Relaxed structures: Ca2Zn3InGa4

One point defect at a time was put into Ca2Zn3InGa4: Ca vacancy; Ga-on-Zn antisite (8-fold site); H interstitial. The perfect cell has 30 atoms. Its lattice was held, and the atoms relaxed.

Ca2Zn3InGa4 (P-4m2), relaxed in r2SCAN:
{"group": "P-4m2", "cell": {"a": 4.231, "c": 11.095}, "sites": [["Ca", "2g", 0, 0.5, 0.7403], ["Ga", "1c", 0.5, 0.5, 0.5], ["Ga", "1d", 0, 0, 0.5], ["Ga", "2g", 0, 0.5, 0.1487], ["In", "1b", 0.5, 0.5, 0], ["Zn", "1a", 0, 0, 0], ["Zn", "2g", 0, 0.5, 0.3677]]}

Ca2Zn3InGa4 (started in P-4m2), relaxed in PBEsol (doubtful: it relaxed to a cell whose proportions differ from the given one's by over 8%):
{"group": "C222", "cell": {"a": 5.949, "b": 5.95, "c": 11.017}, "sites": [["Ca", "4k", 0.25, 0.25, 0.2593], ["Ga", "2c", 0, 0.5, 0.5], ["Ga", "2d", 0, 0, 0.5], ["Ga", "4k", 0.25, 0.25, 0.8508], ["In", "2b", 0, 0.5, 0], ["Zn", "2a", 0, 0, 0], ["Zn", "4k", 0.25, 0.25, 0.632]]}

A neutral Ca vacancy in Ca2Zn3InGa4 (P-4m2), 30-atom cell, relaxed in r2SCAN:
29
Lattice="-4.2311 -4.2311 0 -8.4623 4.2312 0 0 0 -11.0945" pbc="T T T"
In -6.347 -2.116 -11.084
Zn -4.231 0 -11.074
In -10.558 2.109 -11.077
In -6.367 2.122 -11.077
Ga -10.578 0 -9.431
Ga -6.422 0.027 -9.431
Ga -2.04 -0.026 -9.431
Ca -4.211 -2.105 -8.213
Ca -4.251 2.105 -8.213
Zn -10.578 0 -7.033
Zn -6.383 0.02 -7.005
Zn -2.079 -0.02 -7.005
Ga -4.231 0 -5.551
Ga -10.583 2.098 -5.561
Ga -6.342 2.133 -5.561
Ga -6.347 -2.116 -5.539
Ga -12.671 0.013 -5.544
Ga -8.484 -0.013 -5.544
Zn -4.232 -2.101 -4.071
Zn -8.462 2.116 -4.103
Zn -4.23 2.101 -4.071
Ca -10.578 0 -2.874
Ca -6.351 -0.007 -2.882
Ca -2.111 0.007 -2.882
Ga -8.462 2.116 -1.666
Ga -4.225 -2.093 -1.645
Ga -4.238 2.093 -1.645
Zn -4.223 -4.22 -0.04
Zn -8.47 -0.011 -0.04

A neutral Ca vacancy in Ca2Zn3InGa4 (P-4m2), 30-atom cell, relaxed in PBEsol (doubtful: it relaxed to a cell whose proportions differ from the given one's by over 8%):
29
Lattice="-4.2065 -4.2065 0 -8.4138 4.2073 0 0 0 -11.0174" pbc="T T T"
In -6.31 -2.103 -11.004
Zn -4.207 0 -10.985
In -10.5 2.097 -11.005
In -6.328 2.111 -11.005
Ga -10.517 0.001 -9.36
Ga -6.399 0.031 -9.361
Ga -2.015 -0.031 -9.361
Ca -4.19 -2.086 -8.163
Ca -4.223 2.086 -8.163
Zn -10.517 0.001 -6.979
Zn -6.343 0.016 -6.955
Zn -2.07 -0.016 -6.955
Ga -6.31 -2.103 -5.501
Ga -12.6 0.013 -5.504
Ga -8.433 -0.012 -5.504
Ga -4.207 0 -5.516
Ga -10.52 2.09 -5.522
Ga -6.307 2.118 -5.522
Zn -8.414 2.104 -4.073
Zn -4.207 -2.088 -4.044
Zn -4.206 2.088 -4.044
Ca -6.316 -0.007 -2.856
Ca -2.097 0.007 -2.856
Ca -10.517 0.001 -2.846
Ga -8.414 2.104 -1.66
Ga -4.202 -2.074 -1.639
Ga -4.211 2.075 -1.639
Zn -4.195 -4.194 -0.047
Zn -8.425 -0.012 -0.047

A neutral Ga-on-Zn antisite (8-fold site) in Ca2Zn3InGa4 (P-4m2), 30-atom cell, relaxed in r2SCAN:
{"group": "C222", "cell": {"a": 5.984, "b": 17.951, "c": 11.095}, "sites": [["Ca", "4k", 0.25, 0.25, 0.7382], ["Ca", "8l", 0.25, 0.0834, 0.261], ["Ga", "2a", 0, 0, 0], ["Ga", "2c", 0, 0.5, 0.5], ["Ga", "2d", 0, 0, 0.5], ["Ga", "4h", 0, 0.1662, 0.5], ["Ga", "4h", 0, 0.3341, 0.5], ["Ga", "4k", 0.25, 0.25, 0.1511], ["Ga", "8l", 0.2485, 0.4154, 0.8507], ["In", "2b", 0, 0.5, 0], ["In", "4g", 0, 0.1689, 0], ["Zn", "4g", 0, 0.3334, 0], ["Zn", "4k", 0.25, 0.25, 0.3691], ["Zn", "8l", 0.2491, 0.0828, 0.6324]]}

A neutral Ga-on-Zn antisite (8-fold site) in Ca2Zn3InGa4 (P-4m2), 30-atom cell, relaxed in PBEsol (doubtful: it relaxed to a cell whose proportions differ from the given one's by over 8%):
{"group": "C222", "cell": {"a": 5.949, "b": 17.849, "c": 11.017}, "sites": [["Ca", "4k", 0.25, 0.25, 0.7381], ["Ca", "8l", 0.2495, 0.0833, 0.2609], ["Ga", "2a", 0, 0, 0], ["Ga", "2c", 0, 0.5, 0.5], ["Ga", "2d", 0, 0, 0.5], ["Ga", "4h", 0, 0.1662, 0.5], ["Ga", "4h", 0, 0.3341, 0.5], ["Ga", "4k", 0.25, 0.25, 0.1518], ["Ga", "8l", 0.2475, 0.4151, 0.8499], ["In", "2b", 0, 0.5, 0], ["In", "4g", 0, 0.1688, 0], ["Zn", "4g", 0, 0.3333, 0], ["Zn", "4k", 0.25, 0.25, 0.3696], ["Zn", "8l", 0.2493, 0.0828, 0.6319]]}

A neutral H interstitial in Ca2Zn3InGa4 (P-4m2), 30-atom cell, relaxed in r2SCAN:
31
Lattice="-4.2311 -4.2311 0 -8.4623 4.2312 0 0 0 -11.0945" pbc="T T T"
In -2.2 -2.066 -11.056
In -6.409 -2.031 -11.04
Zn -0.065 -0.008 -11.032
Zn -8.537 0.094 -10.963
In -6.405 2.204 -11.042
Zn -4.297 -0.024 -10.877
Ga -10.666 0.073 -9.381
Ga -6.432 0.089 -9.391
Ga -2.146 0.068 -9.405
Ca -8.523 -2.042 -8.162
Ca -8.539 2.181 -8.156
Ca -4.299 -2.062 -8.142
Zn -10.654 0.06 -6.965
Zn -6.391 0.071 -6.972
Zn -2.196 0.058 -6.975
Ga -4.31 -4.18 -5.501
Ga -6.406 -2.056 -5.521
Ga -2.186 -2.055 -5.502
Ga -8.521 0.082 -5.533
Ga -4.296 0.058 -5.485
Ga -6.428 2.178 -5.505
Zn -8.519 -2.016 -4.079
Zn -4.309 -2.07 -4.034
Zn -8.537 2.164 -4.032
Ca -10.655 0.04 -2.867
Ca -2.223 0.033 -2.833
Ca -6.367 0.065 -2.845
Ga -4.309 -2.217 -1.616
Ga -8.526 -1.953 -1.645
Ga -8.53 2.124 -1.609
H -4.289 0.446 -1.538

A neutral H interstitial in Ca2Zn3InGa4 (P-4m2), 30-atom cell, relaxed in PBEsol (doubtful: it relaxed to a cell whose proportions differ from the given one's by over 8%):
31
Lattice="-4.2065 -4.2065 0 -8.4138 4.2073 0 0 0 -11.0174" pbc="T T T"
In -6.375 -2.025 -10.964
In -2.189 -2.049 -10.977
Zn -0.062 -0.003 -10.952
In -6.363 2.184 -10.969
Zn -8.49 0.098 -10.893
Zn -4.273 0.002 -10.801
Ga -10.603 0.07 -9.312
Ga -6.405 0.084 -9.317
Ga -2.127 0.067 -9.328
Ca -8.476 -2.032 -8.105
Ca -4.274 -2.047 -8.09
Ca -8.488 2.169 -8.099
Zn -10.592 0.06 -6.911
Zn -6.355 0.07 -6.916
Zn -2.185 0.057 -6.92
Ga -4.286 -4.152 -5.463
Ga -6.37 -2.043 -5.48
Ga -2.174 -2.043 -5.462
Ga -8.473 0.081 -5.491
Ga -6.387 2.166 -5.463
Ga -4.271 0.062 -5.447
Zn -4.283 -2.053 -4.012
Zn -8.47 -2.007 -4.047
Zn -8.488 2.156 -4.008
Ca -10.592 0.045 -2.841
Ca -2.209 0.038 -2.811
Ca -6.333 0.068 -2.822
Ga -4.285 -2.188 -1.61
Ga -8.474 -1.937 -1.634
H -4.267 0.37 -1.566
Ga -8.481 2.121 -1.602
